Computed properties of Cr3Se4 (R-3)

This crystal was built from Mo3Se4 (R-3) by replacing Mo by Cr.

The geometry is from r2SCAN (VASP, 450 eV cutoff) under symmetry constraints. Values from PBEsol (GPAW) and the machine-learned potential MACE-MPA-0 follow a separate relaxation.

Computing times, on virtual CPUs of a shared Intel Xeon server
Method | k-points | One run
r2SCAN (VASP) | 5×5×5 | not given
r2SCAN (GPAW) | 5×5×5 | 3.4 min on 8 CPUs
PBEsol (GPAW) | 5×5×5 | 2.7 min on 6 CPUs
MACE-MPA-0 | n/a | under 1 s on 1 CPU
PBEsol+DMFT (w2dynamics) | 6×6×6 | not given
One run is the wall time to compute the 14-atom cell from scratch, at fixed geometry with those k-points, plus any analysis of its bands, orbitals and charges, which differs between methods. DMFT's k-points and times are for primitive cells, which can have fewer atoms, and one run covers its bands and all the iterations of its loop.

The properties listed below are for a state with no moment on Cr. The density of states is a broadened average over interpolated bands, and can be 20% or more from the value at the Fermi level itself.

data_Cr3Se4
_symmetry_space_group_name_H-M 'R-3'
_symmetry_Int_Tables_number 148
_cell_length_a 9.3
_cell_length_b 9.3
_cell_length_c 10.635
_cell_angle_alpha 90
_cell_angle_beta 90
_cell_angle_gamma 120
loop_
_atom_site_label
_atom_site_fract_x
_atom_site_fract_y
_atom_site_fract_z
Se1 0 0 0.2193
Se2 0.0179 0.376 0.252
Cr1 0.0119 0.1567 0.4016

Method | Formation energy (eV/atom) | Volume per atom (Å³) | Bulk modulus (GPa) | Density of states within 0.4 eV of E_F (states/eV per atom)
r2SCAN | −0.389 | 18.97 | n/a | 0.69
PBEsol | −0.491 | 17.68 | n/a | 0.78
MACE-MPA-0 | −0.443 | 20.53 | 21 | n/a

It has no band gap in r2SCAN, and the states at the Fermi level are mainly Cr d. Dynamical mean-field theory (PBEsol+DMFT in w2dynamics; U = 4.5 eV and J = 0.7 eV on Cr d; a static U of 3 eV on Se p) describes the paramagnet at 600 K. Such results depend on U and J, and some true Mott insulators stay metals. The paramagnet is a Fermi liquid. It has a mass enhancement of 1.4 and no large unscreened d moment.

At 0 K, MACE-MPA-0 finds no imaginary vibration at the zone centre.